Relaxed structures: ZrS2I2

Biaxial strain was applied to ZrS2I2 in the (001) plane. Positive strain is tensile. Indices refer to the conventional cell of the ordered crystal (P-1). The atoms and the rest of the lattice relaxed, so that the only stress is the imposed one.

ZrS2I2 (P-1), relaxed in rev-vdW-DF2 (VASP):
{"group": "P-1", "cell": {"a": 7.139, "b": 7.161, "c": 7.82, "alpha": 87.02, "beta": 62.89, "gamma": 61.01}, "sites": [["I", "2i", 0.2852, 0.4132, 0.7468], ["I", "2i", 0.3133, 0.1926, 0.2554], ["S", "2i", 0.1573, 0.9504, 0.7056], ["S", "2i", 0.1833, 0.7742, 0.112], ["Zr", "2i", 0.1385, 0.1342, 0.9982]]}

ZrS2I2 (P-1), +0.5% biaxial strain in the (001) plane, relaxed in HSE06+D3 (VASP):
{"group": "P-1", "cell": {"a": 7.206, "b": 7.222, "c": 8.03, "alpha": 67.29, "beta": 63.73, "gamma": 61.03}, "sites": [["I", "2i", 0.0282, 0.4164, 0.2436], ["I", "2i", 0.4336, 0.8195, 0.245], ["S", "2i", 0.1268, 0.049, 0.7195], ["S", "2i", 0.2858, 0.7814, 0.8919], ["Zr", "2i", 0.1361, 0.1347, 0.0009]]}

ZrS2I2 (P-1), +0.5% biaxial strain in the (001) plane, relaxed in rev-vdW-DF2 (VASP):
{"group": "P-1", "cell": {"a": 7.175, "b": 7.197, "c": 7.813, "alpha": 87.04, "beta": 62.72, "gamma": 61.01}, "sites": [["I", "2i", 0.2836, 0.4134, 0.7471], ["I", "2i", 0.3136, 0.1914, 0.2551], ["S", "2i", 0.1585, 0.9492, 0.7051], ["S", "2i", 0.1814, 0.7759, 0.1124], ["Zr", "2i", 0.1383, 0.1339, 0.9982]]}

ZrS2I2 (P-1), +0.5% biaxial strain in the (001) plane, relaxed in r2SCAN+D3(BJ) (VASP):
{"group": "P-1", "cell": {"a": 7.2, "b": 7.219, "c": 7.865, "alpha": 67.09, "beta": 63.13, "gamma": 61.15}, "sites": [["I", "2i", 0.0306, 0.414, 0.2508], ["I", "2i", 0.4331, 0.8119, 0.2524], ["S", "2i", 0.1316, 0.0501, 0.7103], ["S", "2i", 0.2895, 0.7799, 0.8872], ["Zr", "2i", 0.1367, 0.1346, 0.0014]]}

ZrS2I2 (P-1), +1% biaxial strain in the (001) plane, relaxed in HSE06+D3 (VASP):
{"group": "P-1", "cell": {"a": 7.242, "b": 7.258, "c": 8.023, "alpha": 67.16, "beta": 63.53, "gamma": 61.03}, "sites": [["I", "2i", 0.0266, 0.4169, 0.2434], ["I", "2i", 0.4332, 0.8209, 0.2447], ["S", "2i", 0.1265, 0.0499, 0.719], ["S", "2i", 0.2846, 0.783, 0.8914], ["Zr", "2i", 0.1358, 0.1345, 0.001]]}

ZrS2I2 (P-1), +1% biaxial strain in the (001) plane, relaxed in rev-vdW-DF2 (VASP):
{"group": "P-1", "cell": {"a": 7.211, "b": 7.233, "c": 7.804, "alpha": 86.96, "beta": 62.54, "gamma": 61.01}, "sites": [["I", "2i", 0.2818, 0.4141, 0.7473], ["I", "2i", 0.3143, 0.1897, 0.2546], ["S", "2i", 0.1597, 0.9483, 0.7047], ["S", "2i", 0.1794, 0.7776, 0.1133], ["Zr", "2i", 0.1381, 0.1336, 0.9981]]}

ZrS2I2 (P-1), +1% biaxial strain in the (001) plane, relaxed in r2SCAN+D3(BJ) (VASP):
{"group": "P-1", "cell": {"a": 7.236, "b": 7.255, "c": 7.859, "alpha": 66.96, "beta": 62.94, "gamma": 61.15}, "sites": [["I", "2i", 0.0291, 0.4144, 0.2506], ["I", "2i", 0.4329, 0.8134, 0.2521], ["S", "2i", 0.131, 0.051, 0.7099], ["S", "2i", 0.2883, 0.7816, 0.8866], ["Zr", "2i", 0.1364, 0.1344, 0.0014]]}

ZrS2I2 (P-1), +1.5% biaxial strain in the (001) plane, relaxed in HSE06+D3 (VASP):
{"group": "P-1", "cell": {"a": 7.277, "b": 7.294, "c": 8.024, "alpha": 67.0, "beta": 63.31, "gamma": 61.03}, "sites": [["I", "2i", 0.0252, 0.4172, 0.2431], ["I", "2i", 0.4328, 0.8222, 0.2443], ["S", "2i", 0.1261, 0.0509, 0.7188], ["S", "2i", 0.2833, 0.7846, 0.891], ["Zr", "2i", 0.1356, 0.1342, 0.001]]}

ZrS2I2 (P-1), +1.5% biaxial strain in the (001) plane, relaxed in rev-vdW-DF2 (VASP):
{"group": "P-1", "cell": {"a": 7.246, "b": 7.269, "c": 7.797, "alpha": 66.64, "beta": 62.32, "gamma": 61.01}, "sites": [["I", "2i", 0.0279, 0.4145, 0.2526], ["I", "2i", 0.4313, 0.8116, 0.2543], ["S", "2i", 0.1347, 0.0526, 0.7042], ["S", "2i", 0.2913, 0.7792, 0.8862], ["Zr", "2i", 0.1359, 0.1334, 0.0019]]}

ZrS2I2 (P-1), +1.5% biaxial strain in the (001) plane, relaxed in r2SCAN+D3(BJ) (VASP):
{"group": "P-1", "cell": {"a": 7.272, "b": 7.29, "c": 7.853, "alpha": 66.82, "beta": 62.76, "gamma": 61.15}, "sites": [["I", "2i", 0.0277, 0.4148, 0.2504], ["I", "2i", 0.4328, 0.8147, 0.2517], ["S", "2i", 0.1305, 0.0519, 0.7095], ["S", "2i", 0.287, 0.7832, 0.8861], ["Zr", "2i", 0.1361, 0.1341, 0.0015]]}

ZrS2I2 (P-1), +1.5% biaxial strain in the (001) plane, other dimensions held, relaxed in HSE06+D3 (VASP):
{"group": "P-1", "cell": {"a": 7.277, "b": 7.294, "c": 8.066, "alpha": 67.13, "beta": 63.54, "gamma": 61.03}, "sites": [["I", "2i", 0.0258, 0.4174, 0.2416], ["I", "2i", 0.4335, 0.823, 0.2429], ["S", "2i", 0.125, 0.0502, 0.7207], ["S", "2i", 0.2827, 0.7844, 0.892], ["Zr", "2i", 0.1356, 0.1343, 0.0009]]}

ZrS2I2 (P-1), +1.5% biaxial strain in the (001) plane, other dimensions held, relaxed in rev-vdW-DF2 (VASP):
{"group": "P-1", "cell": {"a": 7.246, "b": 7.269, "c": 7.848, "alpha": 86.99, "beta": 62.56, "gamma": 61.01}, "sites": [["I", "2i", 0.2792, 0.4146, 0.749], ["I", "2i", 0.316, 0.1873, 0.2527], ["S", "2i", 0.1595, 0.948, 0.7066], ["S", "2i", 0.1781, 0.7793, 0.1127], ["Zr", "2i", 0.1376, 0.1337, 0.9983]]}

ZrS2I2 (P-1), +1.5% biaxial strain in the (001) plane, other dimensions held, relaxed in r2SCAN+D3(BJ) (VASP):
{"group": "P-1", "cell": {"a": 7.272, "b": 7.291, "c": 7.905, "alpha": 66.9, "beta": 62.91, "gamma": 61.15}, "sites": [["I", "2i", 0.028, 0.4148, 0.249], ["I", "2i", 0.4329, 0.8155, 0.2503], ["S", "2i", 0.1297, 0.0515, 0.7116], ["S", "2i", 0.2865, 0.7833, 0.8873], ["Zr", "2i", 0.1361, 0.1343, 0.0013]]}
